Relaxed structures: Cs2SnAs2

In Cs2SnAs2, every Cs atom was replaced by Na, K or Rb. Each began in the structure of Cs2SnAs2, and the atoms and the lattice relaxed within its symmetry.

Cs2SnAs2 (Ibam), relaxed in r2SCAN (VASP):
{"group": "Ibam", "cell": {"a": 7.817, "b": 14.855, "c": 6.994}, "sites": [["As", "8j", 0.1731, 0.4019, 0.5], ["Cs", "8j", 0.1615, 0.1464, 0.5], ["Sn", "4b", 0, 0.5, 0.25]]}

Cs2SnAs2 (Ibam), relaxed in PBEsol (VASP):
{"group": "Ibam", "cell": {"a": 7.686, "b": 14.646, "c": 6.937}, "sites": [["As", "8j", 0.1761, 0.3999, 0.5], ["Cs", "8j", 0.1638, 0.1455, 0.5], ["Sn", "4b", 0, 0.5, 0.25]]}

Na2SnAs2 (Ibam), relaxed in PBEsol (VASP):
{"group": "Ibam", "cell": {"a": 7.252, "b": 11.209, "c": 6.867}, "sites": [["As", "8j", 0.2132, 0.387, 0.5], ["Na", "8j", 0.1251, 0.136, 0.5], ["Sn", "4b", 0, 0.5, 0.25]]}

Rb2SnAs2 (Ibam), held on the lattice of Cs2SnAs2, relaxed in r2SCAN (VASP):
{"group": "Ibam", "cell": {"a": 7.817, "b": 14.856, "c": 6.994}, "sites": [["As", "8j", 0.1737, 0.4007, 0.5], ["Rb", "8j", 0.1713, 0.1435, 0.5], ["Sn", "4b", 0, 0.5, 0.25]]}

Rb2SnAs2 (Ibam), held on the lattice of Cs2SnAs2, relaxed in PBEsol (VASP):
{"group": "Ibam", "cell": {"a": 7.686, "b": 14.646, "c": 6.937}, "sites": [["As", "8j", 0.1759, 0.3985, 0.5], ["Rb", "8j", 0.1702, 0.1432, 0.5], ["Sn", "4b", 0, 0.5, 0.25]]}
